Relaxed structures: Ag3Mn3VS8

Biaxial strain was applied to Ag3Mn3VS8 in the (0001) plane. Positive strain is tensile. Indices refer to the conventional cell of the ordered crystal (R-3m). The atoms and the rest of the lattice relaxed, so that the only stress is the imposed one.

Ag3Mn3VS8 (R-3m), spin-polarized, unstable to distortion according to a learned potential, relaxed in PBEsol:
{"group": "R-3m", "cell": {"a": 6.762, "c": 19.236}, "sites": [["Ag", "9d", 0, 0.5, 0.5], ["Mn", "9e", 0, 0.5, 0], ["S", "6c", 0, 0, 0.2629], ["S", "18h", 0.0012, 0.5006, 0.2634], ["V", "3a", 0, 0, 0]]}

Ag3Mn3VS8 (R-3m), spin-polarized, unstable to distortion according to a learned potential, relaxed in HISS:
{"group": "R-3m", "cell": {"a": 7.076, "c": 19.652}, "sites": [["Ag", "9d", 0, 0.5, 0.5], ["Mn", "9e", 0, 0.5, 0], ["S", "6c", 0, 0, 0.2485], ["S", "18h", 0.0046, 0.5023, 0.7322], ["V", "3a", 0, 0, 0]]}

Ag3Mn3VS8 (R-3m), -0.75% biaxial strain in the (0001) plane, spin-polarized, relaxed in PBEsol:
{"group": "R-3m", "cell": {"a": 6.711, "c": 19.395}, "sites": [["Ag", "9d", 0, 0.5, 0.5], ["Mn", "9e", 0, 0.5, 0], ["S", "6c", 0, 0, 0.2631], ["S", "18h", 0.0017, 0.5008, 0.2637], ["V", "3a", 0, 0, 0]]}

Ag3Mn3VS8 (R-3m), -0.75% biaxial strain in the (0001) plane, spin-polarized, relaxed in HISS:
{"group": "R-3m", "cell": {"a": 7.023, "c": 19.861}, "sites": [["Ag", "9d", 0, 0.5, 0.5], ["Mn", "9e", 0, 0.5, 0], ["S", "6c", 0, 0, 0.2478], ["S", "18h", 0.0031, 0.5016, 0.7316], ["V", "3a", 0, 0, 0]]}

Ag3Mn3VS8 (R-3m), +0.75% biaxial strain in the (0001) plane, spin-polarized, relaxed in PBEsol:
{"group": "R-3m", "cell": {"a": 6.813, "c": 19.079}, "sites": [["Ag", "9d", 0, 0.5, 0.5], ["Mn", "9e", 0, 0.5, 0], ["S", "6c", 0, 0, 0.2626], ["S", "18h", 0.0008, 0.5004, 0.2632], ["V", "3a", 0, 0, 0]]}

Ag3Mn3VS8 (R-3m), +0.75% biaxial strain in the (0001) plane, spin-polarized, relaxed in HISS:
{"group": "R-3m", "cell": {"a": 7.129, "c": 19.449}, "sites": [["Ag", "9d", 0, 0.5, 0.5], ["Mn", "9e", 0, 0.5, 0], ["S", "6c", 0, 0, 0.2492], ["S", "18h", 0.0061, 0.5031, 0.7327], ["V", "3a", 0, 0, 0]]}

Ag3Mn3VS8 (R-3m), +1.5% biaxial strain in the (0001) plane, spin-polarized, relaxed in PBEsol:
{"group": "R-3m", "cell": {"a": 6.863, "c": 18.923}, "sites": [["Ag", "9d", 0, 0.5, 0.5], ["Mn", "9e", 0, 0.5, 0], ["S", "6c", 0, 0, 0.2623], ["S", "18h", 0.0002, 0.5001, 0.263], ["V", "3a", 0, 0, 0]]}

Ag3Mn3VS8 (R-3m), +1.5% biaxial strain in the (0001) plane, spin-polarized, relaxed in HISS:
{"group": "R-3m", "cell": {"a": 7.182, "c": 19.257}, "sites": [["Ag", "9d", 0, 0.5, 0.5], ["Mn", "9e", 0, 0.5, 0], ["S", "6c", 0, 0, 0.2498], ["S", "18h", 0.0077, 0.5038, 0.7333], ["V", "3a", 0, 0, 0]]}

Ag3Mn3VS8 (R-3m), +1.5% biaxial strain in the (0001) plane, other dimensions held, spin-polarized, relaxed in PBEsol:
{"group": "R-3m", "cell": {"a": 6.863, "c": 19.236}, "sites": [["Ag", "9d", 0, 0.5, 0.5], ["Mn", "9e", 0, 0.5, 0], ["S", "6c", 0, 0, 0.2624], ["S", "18h", 0.0006, 0.5003, 0.7362], ["V", "3a", 0, 0, 0]]}

Ag3Mn3VS8 (R-3m), +1.5% biaxial strain in the (0001) plane, other dimensions held, spin-polarized, relaxed in HISS:
{"group": "R-3m", "cell": {"a": 7.182, "c": 19.653}, "sites": [["Ag", "9d", 0, 0.5, 0.5], ["Mn", "9e", 0, 0.5, 0], ["S", "6c", 0, 0, 0.2476], ["S", "18h", 0.0062, 0.5031, 0.7315], ["V", "3a", 0, 0, 0]]}
